Relaxed structures: MgBe2Zn2S5

Biaxial strain was applied to MgBe2Zn2S5 in the (10-10) plane. Positive strain is tensile. Indices refer to the conventional cell of the ordered crystal (R3m). The atoms and the rest of the lattice relaxed, so that the only stress is the imposed one.

MgBe2Zn2S5 (R3m), relaxed in HSE06 (VASP):
{"group": "R3m", "cell": {"a": 3.694, "c": 45.942}, "sites": [["Be", "3a", 0, 0, 0.0031], ["Be", "3a", 0, 0, 0.3957], ["Mg", "3a", 0, 0, 0.7963], ["S", "3a", 0, 0, 0.0485], ["S", "3a", 0, 0, 0.2526], ["S", "3a", 0, 0, 0.441], ["S", "3a", 0, 0, 0.656], ["S", "3a", 0, 0, 0.8492], ["Zn", "3a", 0, 0, 0.2021], ["Zn", "3a", 0, 0, 0.6053]]}

MgBe2Zn2S5 (R3m), relaxed in PBEsol (VASP):
{"group": "R3m", "cell": {"a": 3.672, "c": 45.728}, "sites": [["Be", "3a", 0, 0, 0.6046], ["Be", "3a", 0, 0, 0.9974], ["Mg", "3a", 0, 0, 0.2032], ["S", "3a", 0, 0, 0.15], ["S", "3a", 0, 0, 0.3444], ["S", "3a", 0, 0, 0.5591], ["S", "3a", 0, 0, 0.7472], ["S", "3a", 0, 0, 0.9518], ["Zn", "3a", 0, 0, 0.3949], ["Zn", "3a", 0, 0, 0.7974]]}

MgBe2Zn2S5 (R3m), relaxed in GAM (VASP):
{"group": "R3m", "cell": {"a": 3.749, "c": 46.239}, "sites": [["Be", "3a", 0, 0, 0.6036], ["Be", "3a", 0, 0, 0.9967], ["Mg", "3a", 0, 0, 0.204], ["S", "3a", 0, 0, 0.1512], ["S", "3a", 0, 0, 0.3441], ["S", "3a", 0, 0, 0.5582], ["S", "3a", 0, 0, 0.7476], ["S", "3a", 0, 0, 0.9511], ["Zn", "3a", 0, 0, 0.3952], ["Zn", "3a", 0, 0, 0.7984]]}

MgBe2Zn2S5 (R3m), -1% biaxial strain in the (10-10) plane, relaxed in HSE06 (VASP):
{"group": "Cm", "cell": {"a": 6.457, "b": 3.657, "c": 15.328, "beta": 98.45}, "sites": [["Be", "2a", 0.1028, 0.5, 0.8131], ["Be", "2a", 0.4963, 0.5, 0.9909], ["Mg", "2a", 0.204, 0, 0.6111], ["S", "2a", 0.0571, 0.5, 0.6765], ["S", "2a", 0.1507, 0, 0.452], ["S", "2a", 0.2476, 0.5, 0.2419], ["S", "2a", 0.3439, 0, 0.0318], ["S", "2a", 0.4503, 0.5, 0.8541], ["Zn", "2a", 0.3, 0.5, 0.3939], ["Zn", "2a", 0.3972, 0, 0.1846]]}

MgBe2Zn2S5 (R3m), -1% biaxial strain in the (10-10) plane, relaxed in PBEsol (VASP):
{"group": "Cm", "cell": {"a": 6.412, "b": 3.635, "c": 15.254, "beta": 98.42}, "sites": [["Be", "2a", 0.104, 0.5, 0.8141], ["Be", "2a", 0.4973, 0.5, 0.9925], ["Mg", "2a", 0.2041, 0, 0.6096], ["S", "2a", 0.0579, 0.5, 0.677], ["S", "2a", 0.1492, 0, 0.4497], ["S", "2a", 0.2469, 0.5, 0.2414], ["S", "2a", 0.3441, 0, 0.033], ["S", "2a", 0.4509, 0.5, 0.855], ["Zn", "2a", 0.2988, 0.5, 0.3926], ["Zn", "2a", 0.3967, 0, 0.185]]}

MgBe2Zn2S5 (R3m), -1% biaxial strain in the (10-10) plane, relaxed in r2SCAN (VASP):
{"group": "Cm", "cell": {"a": 6.451, "b": 3.657, "c": 15.301, "beta": 98.48}, "sites": [["Be", "2a", 0.1021, 0.5, 0.8126], ["Be", "2a", 0.4963, 0.5, 0.992], ["Mg", "2a", 0.2028, 0, 0.6099], ["S", "2a", 0.0561, 0.5, 0.6753], ["S", "2a", 0.1514, 0, 0.4506], ["S", "2a", 0.2482, 0.5, 0.2422], ["S", "2a", 0.3441, 0, 0.0335], ["S", "2a", 0.4498, 0.5, 0.8544], ["Zn", "2a", 0.3011, 0.5, 0.3937], ["Zn", "2a", 0.398, 0, 0.1859]]}

MgBe2Zn2S5 (R3m), -1% biaxial strain in the (10-10) plane, relaxed in GAM (VASP):
{"group": "Cm", "cell": {"a": 6.542, "b": 3.711, "c": 15.426, "beta": 98.44}, "sites": [["Be", "2a", 0.004, 0, 0.0094], ["Be", "2a", 0.3981, 0, 0.1888], ["Mg", "2a", 0.2956, 0.5, 0.3884], ["S", "2a", 0.0497, 0, 0.1467], ["S", "2a", 0.1556, 0.5, 0.9676], ["S", "2a", 0.252, 0, 0.7574], ["S", "2a", 0.3491, 0.5, 0.5471], ["S", "2a", 0.4434, 0, 0.3259], ["Zn", "2a", 0.1025, 0.5, 0.8139], ["Zn", "2a", 0.1999, 0, 0.6047]]}

MgBe2Zn2S5 (R3m), -2% biaxial strain in the (10-10) plane, relaxed in HSE06 (VASP):
{"group": "Cm", "cell": {"a": 6.512, "b": 3.62, "c": 15.192, "beta": 98.94}, "sites": [["Be", "2a", 0.1021, 0.5, 0.8133], ["Be", "2a", 0.496, 0.5, 0.9913], ["Mg", "2a", 0.2054, 0, 0.6113], ["S", "2a", 0.0562, 0.5, 0.6761], ["S", "2a", 0.1498, 0, 0.4517], ["S", "2a", 0.2469, 0.5, 0.2416], ["S", "2a", 0.3439, 0, 0.0315], ["S", "2a", 0.4498, 0.5, 0.8538], ["Zn", "2a", 0.3013, 0.5, 0.3943], ["Zn", "2a", 0.3986, 0, 0.185]]}

MgBe2Zn2S5 (R3m), -2% biaxial strain in the (10-10) plane, relaxed in PBEsol (VASP):
{"group": "Cm", "cell": {"a": 6.468, "b": 3.598, "c": 15.12, "beta": 98.92}, "sites": [["Be", "2a", 0.0027, 0, 0.0072], ["Be", "2a", 0.3963, 0, 0.1856], ["Mg", "2a", 0.2944, 0.5, 0.3902], ["S", "2a", 0.0497, 0, 0.1454], ["S", "2a", 0.1561, 0.5, 0.9674], ["S", "2a", 0.254, 0, 0.7589], ["S", "2a", 0.3518, 0.5, 0.5505], ["S", "2a", 0.4429, 0, 0.3234], ["Zn", "2a", 0.102, 0.5, 0.8146], ["Zn", "2a", 0.2, 0, 0.607]]}

MgBe2Zn2S5 (R3m), -2% biaxial strain in the (10-10) plane, relaxed in r2SCAN (VASP):
{"group": "Cm", "cell": {"a": 6.504, "b": 3.62, "c": 15.166, "beta": 98.96}, "sites": [["Be", "2a", 0.1018, 0.5, 0.8129], ["Be", "2a", 0.4963, 0.5, 0.9923], ["Mg", "2a", 0.2045, 0, 0.6101], ["S", "2a", 0.0557, 0.5, 0.675], ["S", "2a", 0.15, 0, 0.4503], ["S", "2a", 0.2472, 0.5, 0.2418], ["S", "2a", 0.3441, 0, 0.0332], ["S", "2a", 0.4497, 0.5, 0.8541], ["Zn", "2a", 0.3017, 0.5, 0.394], ["Zn", "2a", 0.399, 0, 0.1862]]}

MgBe2Zn2S5 (R3m), -2% biaxial strain in the (10-10) plane, relaxed in GAM (VASP):
{"group": "Cm", "cell": {"a": 6.594, "b": 3.674, "c": 15.289, "beta": 98.92}, "sites": [["Be", "2a", 0.1005, 0.5, 0.8114], ["Be", "2a", 0.4956, 0.5, 0.9909], ["Mg", "2a", 0.2051, 0, 0.6117], ["S", "2a", 0.0553, 0.5, 0.6737], ["S", "2a", 0.1499, 0, 0.4526], ["S", "2a", 0.2482, 0.5, 0.2423], ["S", "2a", 0.3449, 0, 0.0322], ["S", "2a", 0.4498, 0.5, 0.853], ["Zn", "2a", 0.301, 0.5, 0.3956], ["Zn", "2a", 0.3997, 0, 0.1865]]}

MgBe2Zn2S5 (R3m), -3% biaxial strain in the (10-10) plane, relaxed in HSE06 (VASP):
{"group": "Cm", "cell": {"a": 6.571, "b": 3.583, "c": 15.057, "beta": 99.44}, "sites": [["Be", "2a", 0.0046, 0, 0.0084], ["Be", "2a", 0.3988, 0, 0.1864], ["Mg", "2a", 0.2932, 0.5, 0.3885], ["S", "2a", 0.0507, 0, 0.1465], ["S", "2a", 0.1563, 0.5, 0.9688], ["S", "2a", 0.2535, 0, 0.7587], ["S", "2a", 0.3513, 0.5, 0.5486], ["S", "2a", 0.4446, 0, 0.3243], ["Zn", "2a", 0.0995, 0.5, 0.8146], ["Zn", "2a", 0.1975, 0, 0.6052]]}

MgBe2Zn2S5 (R3m), -3% biaxial strain in the (10-10) plane, relaxed in PBEsol (VASP):
{"group": "Cm", "cell": {"a": 6.528, "b": 3.561, "c": 14.988, "beta": 99.49}, "sites": [["Be", "2a", 0.1026, 0.5, 0.8147], ["Be", "2a", 0.4967, 0.5, 0.9932], ["Mg", "2a", 0.2063, 0, 0.6101], ["S", "2a", 0.0557, 0.5, 0.6762], ["S", "2a", 0.1479, 0, 0.4492], ["S", "2a", 0.2458, 0.5, 0.2408], ["S", "2a", 0.3435, 0, 0.0322], ["S", "2a", 0.4494, 0.5, 0.8542], ["Zn", "2a", 0.302, 0.5, 0.3936], ["Zn", "2a", 0.4001, 0, 0.1858]]}

MgBe2Zn2S5 (R3m), -3% biaxial strain in the (10-10) plane, relaxed in r2SCAN (VASP):
{"group": "Cm", "cell": {"a": 6.563, "b": 3.583, "c": 15.031, "beta": 99.47}, "sites": [["Be", "2a", 0.1012, 0.5, 0.8131], ["Be", "2a", 0.4961, 0.5, 0.9927], ["Mg", "2a", 0.2062, 0, 0.6103], ["S", "2a", 0.0551, 0.5, 0.6745], ["S", "2a", 0.1478, 0, 0.45], ["S", "2a", 0.2469, 0.5, 0.2415], ["S", "2a", 0.3443, 0, 0.0329], ["S", "2a", 0.4494, 0.5, 0.8538], ["Zn", "2a", 0.3017, 0.5, 0.3944], ["Zn", "2a", 0.4012, 0, 0.1867]]}

MgBe2Zn2S5 (R3m), -3% biaxial strain in the (10-10) plane, relaxed in GAM (VASP):
{"group": "Cm", "cell": {"a": 6.651, "b": 3.636, "c": 15.153, "beta": 99.41}, "sites": [["Be", "2a", 0.0989, 0.5, 0.8116], ["Be", "2a", 0.4947, 0.5, 0.9912], ["Mg", "2a", 0.2063, 0, 0.612], ["S", "2a", 0.0543, 0.5, 0.6734], ["S", "2a", 0.1495, 0, 0.4523], ["S", "2a", 0.248, 0.5, 0.242], ["S", "2a", 0.345, 0, 0.0319], ["S", "2a", 0.4491, 0.5, 0.8527], ["Zn", "2a", 0.3026, 0.5, 0.3959], ["Zn", "2a", 0.4016, 0, 0.1869]]}

MgBe2Zn2S5 (R3m), -3% biaxial strain in the (10-10) plane, other dimensions held, relaxed in HSE06 (VASP):
{"group": "Cm", "cell": {"a": 6.399, "b": 3.583, "c": 15.008, "beta": 98.17}, "sites": [["Be", "2a", 0.0038, 0, 0.0085], ["Be", "2a", 0.3939, 0, 0.186], ["Mg", "2a", 0.2882, 0.5, 0.3891], ["S", "2a", 0.048, 0, 0.1461], ["S", "2a", 0.1579, 0.5, 0.969], ["S", "2a", 0.2562, 0, 0.7584], ["S", "2a", 0.3561, 0.5, 0.548], ["S", "2a", 0.4378, 0, 0.3233], ["Zn", "2a", 0.1039, 0.5, 0.8157], ["Zn", "2a", 0.2042, 0, 0.606]]}

MgBe2Zn2S5 (R3m), -3% biaxial strain in the (10-10) plane, other dimensions held, relaxed in PBEsol (VASP):
{"group": "Cm", "cell": {"a": 6.359, "b": 3.561, "c": 14.937, "beta": 98.16}, "sites": [["Be", "2a", 0.002, 0, 0.007], ["Be", "2a", 0.3912, 0, 0.1849], ["Mg", "2a", 0.2849, 0.5, 0.3905], ["S", "2a", 0.0462, 0, 0.1454], ["S", "2a", 0.1573, 0.5, 0.968], ["S", "2a", 0.2581, 0, 0.7589], ["S", "2a", 0.3615, 0.5, 0.55], ["S", "2a", 0.4341, 0, 0.3227], ["Zn", "2a", 0.1055, 0.5, 0.8154], ["Zn", "2a", 0.2093, 0, 0.6072]]}

MgBe2Zn2S5 (R3m), -3% biaxial strain in the (10-10) plane, other dimensions held, relaxed in r2SCAN (VASP):
{"group": "Cm", "cell": {"a": 6.399, "b": 3.583, "c": 14.981, "beta": 98.19}, "sites": [["Be", "2a", 0.0029, 0, 0.0074], ["Be", "2a", 0.3932, 0, 0.1864], ["Mg", "2a", 0.2876, 0.5, 0.3902], ["S", "2a", 0.0473, 0, 0.1458], ["S", "2a", 0.1571, 0.5, 0.9673], ["S", "2a", 0.2578, 0, 0.7583], ["S", "2a", 0.3568, 0.5, 0.5494], ["S", "2a", 0.4372, 0, 0.3244], ["Zn", "2a", 0.1055, 0.5, 0.8145], ["Zn", "2a", 0.2046, 0, 0.6064]]}

MgBe2Zn2S5 (R3m), -3% biaxial strain in the (10-10) plane, other dimensions held, relaxed in GAM (VASP):
{"group": "Cm", "cell": {"a": 6.493, "b": 3.636, "c": 15.107, "beta": 98.24}, "sites": [["Be", "2a", 0.0042, 0, 0.0088], ["Be", "2a", 0.3964, 0, 0.1879], ["Mg", "2a", 0.2912, 0.5, 0.3886], ["S", "2a", 0.0492, 0, 0.1469], ["S", "2a", 0.157, 0.5, 0.9681], ["S", "2a", 0.2539, 0, 0.7578], ["S", "2a", 0.3533, 0.5, 0.5473], ["S", "2a", 0.4415, 0, 0.3259], ["Zn", "2a", 0.1016, 0.5, 0.8139], ["Zn", "2a", 0.2017, 0, 0.6048]]}
